Relaxed structures: Mo5Cr3N8

The amount of S in Mo5Cr3N8 was varied, by putting it in place of one N atom (site 7 of 8) in cells of 48 and 16 atoms. In each cell the atoms and the lattice relaxed.

Mo5Cr3N8 (P3m1), relaxed in PBEsol:
{"group": "P3m1", "cell": {"a": 2.786, "c": 21.718}, "sites": [["Cr", "1a", 0, 0, 0.0019], ["Cr", "1a", 0, 0, 0.3795], ["Cr", "1a", 0, 0, 0.494], ["Mo", "1a", 0, 0, 0.124], ["Mo", "1a", 0, 0, 0.2558], ["Mo", "1a", 0, 0, 0.6167], ["Mo", "1a", 0, 0, 0.7482], ["Mo", "1a", 0, 0, 0.8798], ["N", "1b", "1/3", "2/3", 0.0604], ["N", "1b", "1/3", "2/3", 0.1871], ["N", "1b", "1/3", "2/3", 0.5535], ["N", "1b", "1/3", "2/3", 0.6803], ["N", "1c", "2/3", "1/3", 0.3221], ["N", "1c", "2/3", "1/3", 0.4371], ["N", "1c", "2/3", "1/3", 0.8163], ["N", "1c", "2/3", "1/3", 0.9433]]}

Mo5Cr3N8 (P3m1), relaxed in r2SCAN+rVV10:
{"group": "P3m1", "cell": {"a": 2.798, "c": 21.805}, "sites": [["Cr", "1a", 0, 0, 0.0019], ["Cr", "1a", 0, 0, 0.3798], ["Cr", "1a", 0, 0, 0.4939], ["Mo", "1a", 0, 0, 0.1238], ["Mo", "1a", 0, 0, 0.2559], ["Mo", "1a", 0, 0, 0.6164], ["Mo", "1a", 0, 0, 0.7482], ["Mo", "1a", 0, 0, 0.88], ["N", "1b", "1/3", "2/3", 0.0604], ["N", "1b", "1/3", "2/3", 0.1865], ["N", "1b", "1/3", "2/3", 0.5534], ["N", "1b", "1/3", "2/3", 0.6796], ["N", "1c", "2/3", "1/3", 0.3226], ["N", "1c", "2/3", "1/3", 0.4372], ["N", "1c", "2/3", "1/3", 0.8169], ["N", "1c", "2/3", "1/3", 0.9433]]}

Mo5Cr3N8 (P3m1), relaxed in HSE06:
{"group": "P3m1", "cell": {"a": 2.783, "c": 21.751}, "sites": [["Cr", "1a", 0, 0, 0.0019], ["Cr", "1a", 0, 0, 0.3794], ["Cr", "1a", 0, 0, 0.4942], ["Mo", "1a", 0, 0, 0.1244], ["Mo", "1a", 0, 0, 0.256], ["Mo", "1a", 0, 0, 0.6169], ["Mo", "1a", 0, 0, 0.7481], ["Mo", "1a", 0, 0, 0.8795], ["N", "1b", "1/3", "2/3", 0.0624], ["N", "1b", "1/3", "2/3", 0.1867], ["N", "1b", "1/3", "2/3", 0.555], ["N", "1b", "1/3", "2/3", 0.6796], ["N", "1c", "2/3", "1/3", 0.3227], ["N", "1c", "2/3", "1/3", 0.4349], ["N", "1c", "2/3", "1/3", 0.8169], ["N", "1c", "2/3", "1/3", 0.9415]]}

Mo5Cr3N8 (P3m1), relaxed in HISS:
{"group": "P3m1", "cell": {"a": 2.785, "c": 21.803}, "sites": [["Cr", "1a", 0, 0, 0.0019], ["Cr", "1a", 0, 0, 0.379], ["Cr", "1a", 0, 0, 0.494], ["Mo", "1a", 0, 0, 0.1252], ["Mo", "1a", 0, 0, 0.2561], ["Mo", "1a", 0, 0, 0.6176], ["Mo", "1a", 0, 0, 0.7481], ["Mo", "1a", 0, 0, 0.8787], ["N", "1b", "1/3", "2/3", 0.0652], ["N", "1b", "1/3", "2/3", 0.1866], ["N", "1b", "1/3", "2/3", 0.5576], ["N", "1b", "1/3", "2/3", 0.6792], ["N", "1c", "2/3", "1/3", 0.3231], ["N", "1c", "2/3", "1/3", 0.4318], ["N", "1c", "2/3", "1/3", 0.817], ["N", "1c", "2/3", "1/3", 0.9388]]}

S substituting for N (site 7 of 8) in Mo5Cr3N8 (P3m1), 4.17% S, relaxed in r2SCAN:
{"group": "P31m", "cell": {"a": 4.894, "c": 21.968}, "sites": [["Cr", "3c", 0, 0.6001, 0.9997], ["Cr", "3c", 0, 0.6653, 0.5068], ["Cr", "3c", 0, 0.6669, 0.6197], ["Mo", "3c", 0, 0.6575, 0.1247], ["Mo", "3c", 0, 0.6667, 0.3854], ["Mo", "3c", 0, 0.667, 0.8729], ["Mo", "3c", 0, 0.6676, 0.255], ["Mo", "3c", 0, 0.668, 0.7424], ["N", "1a", 0, 0, 0.1853], ["N", "1a", 0, 0, 0.5626], ["N", "1a", 0, 0, 0.6763], ["N", "2b", "1/3", "2/3", 0.0587], ["N", "2b", "1/3", "2/3", 0.1883], ["N", "2b", "1/3", "2/3", 0.5627], ["N", "2b", "1/3", "2/3", 0.6765], ["N", "3c", 0, 0.3334, 0.4475], ["N", "3c", 0, 0.334, 0.3227], ["N", "3c", 0, 0.3344, 0.8104], ["N", "3c", 0, 0.3413, 0.9328], ["S", "1a", 0, 0, 0.0433]]}

S substituting for N (site 7 of 8) in Mo5Cr3N8 (P3m1), 4.17% S, relaxed in PBEsol:
{"group": "P31m", "cell": {"a": 4.864, "c": 21.844}, "sites": [["Cr", "3c", 0, 0.598, 0.9996], ["Cr", "3c", 0, 0.6655, 0.5067], ["Cr", "3c", 0, 0.6669, 0.62], ["Mo", "3c", 0, 0.6582, 0.1248], ["Mo", "3c", 0, 0.6667, 0.3851], ["Mo", "3c", 0, 0.667, 0.8729], ["Mo", "3c", 0, 0.6675, 0.255], ["Mo", "3c", 0, 0.668, 0.7427], ["N", "1a", 0, 0, 0.186], ["N", "1a", 0, 0, 0.5626], ["N", "1a", 0, 0, 0.6767], ["N", "2b", "1/3", "2/3", 0.0585], ["N", "2b", "1/3", "2/3", 0.1887], ["N", "2b", "1/3", "2/3", 0.5627], ["N", "2b", "1/3", "2/3", 0.6769], ["N", "3c", 0, 0.3334, 0.4475], ["N", "3c", 0, 0.334, 0.3219], ["N", "3c", 0, 0.3345, 0.8099], ["N", "3c", 0, 0.3404, 0.9331], ["S", "1a", 0, 0, 0.0435]]}

S substituting for N (site 7 of 8) in Mo5Cr3N8 (P3m1), 4.17% S, relaxed in r2SCAN+rVV10:
{"group": "P31m", "cell": {"a": 4.883, "c": 21.942}, "sites": [["Cr", "3c", 0, 0.6007, 0.9996], ["Cr", "3c", 0, 0.6656, 0.5068], ["Cr", "3c", 0, 0.6669, 0.6198], ["Mo", "3c", 0, 0.6578, 0.1247], ["Mo", "3c", 0, 0.6667, 0.3854], ["Mo", "3c", 0, 0.6669, 0.8729], ["Mo", "3c", 0, 0.6676, 0.255], ["Mo", "3c", 0, 0.6679, 0.7425], ["N", "1a", 0, 0, 0.1853], ["N", "1a", 0, 0, 0.5626], ["N", "1a", 0, 0, 0.6762], ["N", "2b", "1/3", "2/3", 0.0587], ["N", "2b", "1/3", "2/3", 0.1883], ["N", "2b", "1/3", "2/3", 0.5627], ["N", "2b", "1/3", "2/3", 0.6764], ["N", "3c", 0, 0.3334, 0.4476], ["N", "3c", 0, 0.334, 0.3226], ["N", "3c", 0, 0.3344, 0.8103], ["N", "3c", 0, 0.3406, 0.933], ["S", "1a", 0, 0, 0.0434]]}

S substituting for N (site 7 of 8) in Mo5Cr3N8 (P3m1), 4.17% S, relaxed in HSE06:
{"group": "P31m", "cell": {"a": 4.859, "c": 21.845}, "sites": [["Cr", "3c", 0, 0.6038, 0.9995], ["Cr", "3c", 0, 0.6661, 0.5066], ["Cr", "3c", 0, 0.6669, 0.6203], ["Mo", "3c", 0, 0.6557, 0.1244], ["Mo", "3c", 0, 0.6666, 0.3846], ["Mo", "3c", 0, 0.6668, 0.8729], ["Mo", "3c", 0, 0.667, 0.2543], ["Mo", "3c", 0, 0.6677, 0.7426], ["N", "1a", 0, 0, 0.1846], ["N", "1a", 0, 0, 0.5653], ["N", "1a", 0, 0, 0.6766], ["N", "2b", "1/3", "2/3", 0.0595], ["N", "2b", "1/3", "2/3", 0.1877], ["N", "2b", "1/3", "2/3", 0.5654], ["N", "2b", "1/3", "2/3", 0.6769], ["N", "3c", 0, 0.3335, 0.4459], ["N", "3c", 0, 0.334, 0.3224], ["N", "3c", 0, 0.3342, 0.8111], ["N", "3c", 0, 0.3404, 0.9324], ["S", "1a", 0, 0, 0.0434]]}

S substituting for N (site 7 of 8) in Mo5Cr3N8 (P3m1), 4.17% S, relaxed in HISS:
{"group": "P31m", "cell": {"a": 4.853, "c": 21.918}, "sites": [["Cr", "3c", 0, 0.6469, 0.9949], ["Cr", "3c", 0, 0.6667, 0.5065], ["Cr", "3c", 0, 0.6667, 0.6206], ["Mo", "3c", 0, 0.6493, 0.1249], ["Mo", "3c", 0, 0.6665, 0.3838], ["Mo", "3c", 0, 0.6667, 0.7425], ["Mo", "3c", 0, 0.6672, 0.2537], ["Mo", "3c", 0, 0.6674, 0.8724], ["N", "1a", 0, 0, 0.1857], ["N", "1a", 0, 0, 0.5683], ["N", "1a", 0, 0, 0.6762], ["N", "2b", "1/3", "2/3", 0.0617], ["N", "2b", "1/3", "2/3", 0.1876], ["N", "2b", "1/3", "2/3", 0.5683], ["N", "2b", "1/3", "2/3", 0.6762], ["N", "3c", 0, 0.3333, 0.4431], ["N", "3c", 0, 0.3334, 0.9321], ["N", "3c", 0, 0.3335, 0.3229], ["N", "3c", 0, 0.3337, 0.8116], ["S", "1a", 0, 0, 0.0551]]}

S substituting for N (site 7 of 8) in Mo5Cr3N8 (P3m1), 12.5% S, relaxed in r2SCAN:
16
Lattice="2.8295 0 0 -1.4147 2.4504 0 0 0 22.5535" pbc="T T T"
Cr 0 0 0.455
N 0 1.634 1.63
Mo 0 0 3.053
N 0 1.634 4.411
Mo 0 0 5.925
N 1.415 0.817 7.365
Cr 0 0 8.615
N 1.415 0.817 9.865
Cr 0 0 11.096
N 0 1.634 12.391
Mo 0 0 13.76
N 0 1.634 15.119
Mo 0 0 16.637
N 1.415 0.817 18.065
Mo 0 0 19.478
S 1.415 0.817 21.285

S substituting for N (site 7 of 8) in Mo5Cr3N8 (P3m1), 12.5% S, relaxed in PBEsol:
16
Lattice="2.8078 0 0 -1.4039 2.4316 0 0 0 22.4554" pbc="T T T"
Cr 0 0 0.446
N 0 1.621 1.631
Mo 0 0 3.045
N 0 1.621 4.403
Mo 0 0 5.898
N 1.404 0.811 7.323
Cr 0 0 8.576
N 1.404 0.811 9.817
Cr 0 0 11.053
N 0 1.621 12.334
Mo 0 0 13.704
N 0 1.621 15.066
Mo 0 0 16.561
N 1.404 0.811 17.974
Mo 0 0 19.389
S 1.404 0.811 21.196

S substituting for N (site 7 of 8) in Mo5Cr3N8 (P3m1), 12.5% S, relaxed in r2SCAN+rVV10:
16
Lattice="2.8228 0 0 -1.4114 2.4447 0 0 0 22.5274" pbc="T T T"
Cr 0 0 0.452
N 0 1.63 1.629
Mo 0 0 3.049
N 0 1.63 4.406
Mo 0 0 5.917
N 1.411 0.815 7.356
Cr 0 0 8.606
N 1.411 0.815 9.852
Cr 0 0 11.085
N 0 1.63 12.373
Mo 0 0 13.744
N 0 1.63 15.104
Mo 0 0 16.617
N 1.411 0.815 18.044
Mo 0 0 19.456
S 1.411 0.815 21.265

S substituting for N (site 7 of 8) in Mo5Cr3N8 (P3m1), 12.5% S, relaxed in HSE06:
16
Lattice="2.8048 0 0 -1.4024 2.429 0 0 0 22.4604" pbc="T T T"
Cr 0 0 0.465
N 0 1.619 1.649
Mo 0 0 3.042
N 0 1.619 4.39
Mo 0 0 5.889
N 1.402 0.81 7.333
Cr 0 0 8.567
N 1.402 0.81 9.765
Cr 0 0 11.054
N 0 1.619 12.373
Mo 0 0 13.715
N 0 1.619 15.067
Mo 0 0 16.565
N 1.402 0.81 18.004
Mo 0 0 19.39
S 1.402 0.81 21.185

S substituting for N (site 7 of 8) in Mo5Cr3N8 (P3m1), 12.5% S, relaxed in HISS:
16
Lattice="2.8146 0 0 -1.4073 2.4375 0 0 0 22.3462" pbc="T T T"
Cr 0 0 0.365
N 0 1.625 1.672
Mo 0 0 3.001
N 0 1.625 4.332
Mo 0 0 5.835
N 1.407 0.812 7.281
Cr 0 0 8.498
N 1.407 0.812 9.644
Cr 0 0 10.996
N 0 1.625 12.388
Mo 0 0 13.685
N 0 1.625 15.017
Mo 0 0 16.527
N 1.407 0.812 17.955
Mo 0 0 19.333
S 1.407 0.812 21.07
